Relaxed structures: ZrAuGa

The outermost plane of Au on both faces of a (11-20) film of ZrAuGa was replaced by Cu, Zn or Ag. The film has 24 atoms in its cell. They relaxed, at the in-plane lattice that an earlier step gave it.

A (11-20) film of ZrAuGa, about 9 Å thick, relaxed in PBEsol:
24
Lattice="6.6755 0 0 0 7.4998 0 0 0 19.4951" pbc="T T F"
Ga 1.848 6.149 6.327
Ga 4.827 6.149 6.327
Au 1.553 1.275 6.483
Au 5.122 1.275 6.483
Zr 0 3.793 6.613
Zr 3.338 3.808 6.665
Zr 0 0.006 8.484
Zr 3.338 7.426 8.549
Ga 1.899 2.539 8.693
Ga 4.777 2.539 8.693
Au 1.422 5.02 8.727
Au 5.253 5.02 8.727
Au 1.422 1.27 10.768
Au 5.253 1.27 10.768
Ga 1.899 6.289 10.802
Ga 4.777 6.289 10.802
Zr 3.338 3.676 10.946
Zr 0 3.756 11.011
Zr 3.338 0.058 12.83
Zr 0 0.043 12.882
Au 1.553 5.025 13.012
Au 5.122 5.025 13.012
Ga 1.848 2.399 13.169
Ga 4.827 2.399 13.169

A (11-20) film of ZrAuGa, about 9 Å thick, relaxed in r2SCAN:
24
Lattice="6.6755 0 0 0 7.4998 0 0 0 19.4951" pbc="T T F"
Ga 1.86 6.152 6.302
Ga 4.815 6.152 6.302
Au 1.533 1.3 6.432
Au 5.142 1.3 6.432
Zr 0 3.838 6.566
Zr 3.338 3.8 6.604
Zr 3.338 7.407 8.518
Zr 0 7.495 8.457
Ga 1.928 2.524 8.678
Ga 4.748 2.524 8.678
Au 1.426 5.004 8.729
Au 5.25 5.004 8.729
Au 1.426 1.254 10.766
Au 5.25 1.254 10.766
Ga 1.928 6.274 10.817
Ga 4.748 6.274 10.817
Zr 0 3.745 11.038
Zr 3.338 3.657 10.977
Zr 3.338 0.05 12.891
Zr 0 0.088 12.929
Au 1.533 5.049 13.064
Au 5.142 5.049 13.064
Ga 1.86 2.402 13.193
Ga 4.815 2.402 13.193

A (11-20) film of ZrAuGa, about 9 Å thick, with Cu for the outermost Au, relaxed in PBEsol:
24
Lattice="6.6755 0 0 0 7.4998 0 0 0 19.8415" pbc="T T F"
Ga 1.715 6.252 6.583
Ga 4.96 6.252 6.583
Cu 1.278 1.219 6.802
Cu 5.398 1.219 6.802
Zr 0 3.81 6.849
Zr 3.338 4.034 6.968
Ga 1.921 2.454 8.741
Ga 4.755 2.454 8.741
Zr 0 7.464 8.708
Zr 3.338 7.376 8.757
Au 1.431 4.982 8.962
Au 5.244 4.982 8.962
Au 1.431 1.232 10.88
Au 5.244 1.232 10.88
Zr 3.338 3.627 11.085
Zr 0 3.714 11.134
Ga 1.921 6.203 11.1
Ga 4.755 6.203 11.1
Zr 3.338 0.284 12.874
Zr 0 0.06 12.992
Cu 1.278 4.969 13.039
Cu 5.398 4.969 13.039
Ga 1.715 2.502 13.258
Ga 4.96 2.502 13.258

A (11-20) film of ZrAuGa, about 9 Å thick, with Cu for the outermost Au, relaxed in r2SCAN:
24
Lattice="6.6755 0 0 0 7.4998 0 0 0 19.8415" pbc="T T F"
Ga 1.728 6.249 6.553
Ga 4.948 6.249 6.553
Cu 1.282 1.234 6.759
Cu 5.393 1.234 6.759
Zr 0 3.842 6.819
Zr 3.338 4.009 6.89
Ga 1.942 2.447 8.722
Ga 4.734 2.447 8.722
Zr 3.338 7.368 8.718
Zr 0 7.468 8.672
Au 1.447 4.976 8.965
Au 5.228 4.976 8.965
Au 1.447 1.226 10.876
Au 5.228 1.226 10.876
Zr 3.338 3.618 11.123
Ga 1.942 6.197 11.12
Ga 4.734 6.197 11.12
Zr 0 3.718 11.17
Zr 0 0.092 13.023
Zr 3.338 0.259 12.951
Cu 1.282 4.984 13.082
Cu 5.393 4.984 13.082
Ga 1.728 2.499 13.289
Ga 4.948 2.499 13.289

A (11-20) film of ZrAuGa, about 9 Å thick, with Zn for the outermost Au, relaxed in PBEsol:
24
Lattice="6.6755 0 0 0 7.4998 0 0 0 19.8415" pbc="T T F"
Zn 1.483 1.341 6.567
Zn 5.192 1.341 6.567
Ga 1.868 6.19 6.581
Ga 4.808 6.19 6.581
Zr 0 3.788 6.776
Zr 3.338 3.849 6.876
Zr 0 7.486 8.641
Ga 1.835 2.46 8.795
Ga 4.84 2.46 8.795
Zr 3.338 7.428 8.77
Au 1.423 4.983 8.921
Au 5.252 4.983 8.921
Au 1.423 1.233 10.921
Au 5.252 1.233 10.921
Ga 1.835 6.21 11.047
Ga 4.84 6.21 11.047
Zr 3.338 3.678 11.072
Zr 0 3.736 11.2
Zr 3.338 0.099 12.965
Zr 0 0.038 13.065
Ga 1.868 2.44 13.261
Ga 4.808 2.44 13.261
Zn 1.483 5.091 13.275
Zn 5.192 5.091 13.275

A (11-20) film of ZrAuGa, about 9 Å thick, with Zn for the outermost Au, relaxed in r2SCAN:
24
Lattice="6.6755 0 0 0 7.4998 0 0 0 19.8415" pbc="T T F"
Zn 1.438 1.348 6.519
Zn 5.237 1.348 6.519
Ga 1.882 6.189 6.545
Ga 4.794 6.189 6.545
Zr 0 3.793 6.748
Zr 3.338 3.822 6.787
Zr 0 7.496 8.638
Zr 3.338 7.433 8.721
Ga 1.862 2.456 8.776
Ga 4.813 2.456 8.776
Au 1.444 4.985 8.912
Au 5.231 4.985 8.912
Au 1.444 1.236 10.93
Au 5.231 1.236 10.93
Zr 3.338 3.683 11.121
Ga 1.862 6.206 11.066
Ga 4.813 6.206 11.066
Zr 0 3.746 11.203
Zr 0 0.043 13.093
Zr 3.338 0.072 13.055
Ga 1.882 2.439 13.296
Ga 4.794 2.439 13.296
Zn 1.438 5.098 13.322
Zn 5.237 5.098 13.322

A (11-20) film of ZrAuGa, about 9 Å thick, with Ag for the outermost Au, relaxed in PBEsol:
24
Lattice="6.6755 0 0 0 7.4998 0 0 0 19.8415" pbc="T T F"
Ag 1.876 1.274 6.513
Ag 4.8 1.274 6.513
Ga 1.835 6.173 6.563
Ga 4.84 6.173 6.563
Zr 0 3.863 6.723
Zr 3.338 3.895 7.06
Zr 0 7.496 8.561
Ga 1.577 2.473 8.754
Ga 5.098 2.473 8.754
Au 1.413 5.007 8.94
Au 5.262 5.007 8.94
Zr 3.338 7.391 8.96
Au 1.413 1.257 10.901
Au 5.262 1.257 10.901
Zr 3.338 3.641 10.881
Ga 1.577 6.223 11.087
Ga 5.098 6.223 11.087
Zr 0 3.746 11.28
Zr 3.338 0.145 12.782
Zr 0 0.113 13.119
Ga 1.835 2.423 13.279
Ga 4.84 2.423 13.279
Ag 1.876 5.024 13.328
Ag 4.8 5.024 13.328

A (11-20) film of ZrAuGa, about 9 Å thick, with Ag for the outermost Au, relaxed in r2SCAN:
24
Lattice="6.6755 0 0 0 7.4998 0 0 0 19.8415" pbc="T T F"
Ag 1.819 1.295 6.426
Ag 4.856 1.295 6.426
Ga 1.876 6.179 6.556
Ga 4.8 6.179 6.556
Zr 0 3.916 6.701
Zr 3.338 3.881 6.989
Zr 0 7.483 8.537
Ga 1.607 2.454 8.73
Ga 5.069 2.454 8.73
Au 1.425 4.991 8.948
Au 5.25 4.991 8.948
Zr 3.338 7.38 8.925
Au 1.425 1.241 10.893
Au 5.25 1.241 10.893
Zr 3.338 3.63 10.916
Ga 1.607 6.204 11.112
Ga 5.069 6.204 11.112
Zr 0 3.733 11.305
Zr 3.338 0.131 12.852
Zr 0 0.167 13.141
Ga 1.876 2.43 13.286
Ga 4.8 2.43 13.286
Ag 1.819 5.045 13.415
Ag 4.856 5.045 13.415
